Relaxed structures: SiC

Biaxial strain was applied to SiC in the (10-10) plane. Positive strain is tensile. The atoms and the rest of the lattice relaxed, so that the only stress is the imposed one.

SiC (P63mc), -1% biaxial strain in the (10-10) plane, relaxed in PBEsol (Quantum ESPRESSO):
{"group": "Cmc2_1", "cell": {"a": 3.045, "b": 5.346, "c": 4.997}, "sites": [["C", "4a", 0, 0.3345, 0.1242], ["Si", "4a", 0, 0.3335, 0.5008]]}

SiC (P63mc), -1% biaxial strain in the (10-10) plane, relaxed in r2SCAN+rVV10 (VASP):
{"group": "Cmc2_1", "cell": {"a": 3.041, "b": 5.336, "c": 4.992}, "sites": [["C", "4a", 0, 0.3344, 0.1243], ["Si", "4a", 0, 0.3334, 0.5007]]}

SiC (P63mc), -0.5% biaxial strain in the (10-10) plane, relaxed in PBEsol (Quantum ESPRESSO):
{"group": "Cmc2_1", "cell": {"a": 3.061, "b": 5.336, "c": 5.023}, "sites": [["C", "4a", 0, 0.3339, 0.1244], ["Si", "4a", 0, 0.3334, 0.5006]]}

SiC (P63mc), -0.5% biaxial strain in the (10-10) plane, relaxed in PBE (GPAW):
{"group": "Cmc2_1", "cell": {"a": 3.081, "b": 5.372, "c": 5.057}, "sites": [["C", "4a", 0, 0.3339, 0.1244], ["Si", "4a", 0, 0.3334, 0.5006]]}

SiC (P63mc), -0.5% biaxial strain in the (10-10) plane, relaxed in r2SCAN+rVV10 (VASP):
{"group": "Cmc2_1", "cell": {"a": 3.056, "b": 5.327, "c": 5.017}, "sites": [["C", "4a", 0, 0.3339, 0.1245], ["Si", "4a", 0, 0.3334, 0.5005]]}

SiC (P63mc), +0.5% biaxial strain in the (10-10) plane, relaxed in PBEsol (Quantum ESPRESSO):
{"group": "Cmc2_1", "cell": {"a": 3.091, "b": 5.319, "c": 5.073}, "sites": [["C", "4a", 0, 0.3328, 0.1248], ["Si", "4a", 0, 0.3333, 0.5002]]}

SiC (P63mc), +0.5% biaxial strain in the (10-10) plane, relaxed in PBE (GPAW):
{"group": "Cmc2_1", "cell": {"a": 3.112, "b": 5.355, "c": 5.108}, "sites": [["C", "4a", 0, 0.3328, 0.3752], ["Si", "4a", 0, 0.3333, 0.9998]]}

SiC (P63mc), +0.5% biaxial strain in the (10-10) plane, relaxed in r2SCAN+rVV10 (VASP):
{"group": "Cmc2_1", "cell": {"a": 3.087, "b": 5.312, "c": 5.067}, "sites": [["C", "4a", 0, 0.3328, 0.3752], ["Si", "4a", 0, 0.3333, 0.9998]]}

SiC (P63mc), +1% biaxial strain in the (10-10) plane, relaxed in PBEsol (Quantum ESPRESSO):
{"group": "Cmc2_1", "cell": {"a": 3.107, "b": 5.311, "c": 5.098}, "sites": [["C", "4a", 0, 0.3322, 0.3751], ["Si", "4a", 0, 0.3332, 0.9999]]}

SiC (P63mc), +1% biaxial strain in the (10-10) plane, relaxed in r2SCAN+rVV10 (VASP):
{"group": "Cmc2_1", "cell": {"a": 3.102, "b": 5.305, "c": 5.093}, "sites": [["C", "4a", 0, 0.3323, 0.3751], ["Si", "4a", 0, 0.3332, 0.9999]]}

SiC (P63mc), +1% biaxial strain in the (10-10) plane, other dimensions held, relaxed in PBEsol (Quantum ESPRESSO):
{"group": "Cmc2_1", "cell": {"a": 3.107, "b": 5.328, "c": 5.098}, "sites": [["C", "4a", 0, 0.3325, 0.3752], ["Si", "4a", 0, 0.3333, 0.9998]]}

SiC (P63mc), +1% biaxial strain in the (10-10) plane, other dimensions held, relaxed in PBE (GPAW):
{"group": "Cmc2_1", "cell": {"a": 3.128, "b": 5.363, "c": 5.134}, "sites": [["C", "4a", 0, 0.3325, 0.1248], ["Si", "4a", 0, 0.3333, 0.5002]]}

SiC (P63mc), +1% biaxial strain in the (10-10) plane, other dimensions held, relaxed in r2SCAN+rVV10 (VASP):
{"group": "Cmc2_1", "cell": {"a": 3.102, "b": 5.32, "c": 5.093}, "sites": [["C", "4a", 0, 0.3325, 0.3752], ["Si", "4a", 0, 0.3333, 0.9998]]}
